Relaxed structures: Ag5CuSn2

In Ag5CuSn2, every Sn atom was replaced by In, Sb or Bi. Each began in the structure of Ag5CuSn2, and the atoms and the lattice relaxed within its symmetry.

Ag5CuBi2 (Pmm2), held on the lattice of Ag5CuSn2, relaxed in PBE (VASP):
{"group": "Pmm2", "cell": {"a": 4.816, "b": 5.948, "c": 5.215}, "sites": [["Ag", "1c", 0.5, 0, 0.6935], ["Ag", "2g", 0, 0.2575, 0.8538], ["Ag", "2h", 0.5, 0.2541, 0.1528], ["Bi", "1a", 0, 0, 0.3495], ["Bi", "1d", 0.5, 0.5, 0.6384], ["Cu", "1b", 0, 0.5, 0.3055]]}
